Relaxed structures: SnSi3C4

In SnSi3C4, one Si atom in 12 (site 2 of 3) was replaced by Ge or Sb. All runs used one cell of 32 atoms, in which the atoms and the lattice relaxed.

Ge substituting for Si (site 2 of 3) in SnSi3C4 (P3m1), 1 in 12, relaxed in PBEsol (VASP):
{"group": "P3m1", "cell": {"a": 6.416, "c": 10.563}, "sites": [["C", "1a", 0, 0, 0.0235], ["C", "1a", 0, 0, 0.4886], ["C", "1b", "1/3", "2/3", 0.7296], ["C", "1c", "2/3", "1/3", 0.2563], ["C", "3d", 0, 0.5, 0.4948], ["C", "3d", 0.0005, 0.5003, 0.0244], ["C", "3d", 0.167, 0.334, 0.2557], ["C", "3d", 0.3429, 0.1715, 0.7319], ["Ge", "1a", 0, 0, 0.6745], ["Si", "1a", 0, 0, 0.1988], ["Si", "1c", "2/3", "1/3", 0.4362], ["Si", "3d", 0.0003, 0.5001, 0.1989], ["Si", "3d", 0.167, 0.334, 0.435], ["Si", "3d", 0.5004, 0.0007, 0.6745], ["Sn", "1b", "1/3", "2/3", 0.938], ["Sn", "3d", 0.3345, 0.1672, 0.9389]]}

Sb substituting for Si (site 2 of 3) in SnSi3C4 (P3m1), 1 in 12, relaxed in PBEsol (VASP):
{"group": "P3m1", "cell": {"a": 6.475, "c": 10.58}, "sites": [["C", "1a", 0, 0, 0.0228], ["C", "1a", 0, 0, 0.4779], ["C", "1b", "1/3", "2/3", 0.7294], ["C", "1c", "2/3", "1/3", 0.2561], ["C", "3d", 0.0023, 0.5011, 0.0249], ["C", "3d", 0.1675, 0.335, 0.2549], ["C", "3d", 0.3618, 0.1809, 0.7352], ["C", "3d", 0.5003, 0.0005, 0.4937], ["Sb", "1a", 0, 0, 0.6754], ["Si", "1a", 0, 0, 0.2], ["Si", "1c", "2/3", "1/3", 0.4364], ["Si", "3d", 0.0007, 0.5003, 0.1997], ["Si", "3d", 0.0008, 0.5004, 0.6728], ["Si", "3d", 0.1689, 0.3378, 0.4337], ["Sn", "1b", "1/3", "2/3", 0.938], ["Sn", "3d", 0.3368, 0.1684, 0.9424]]}
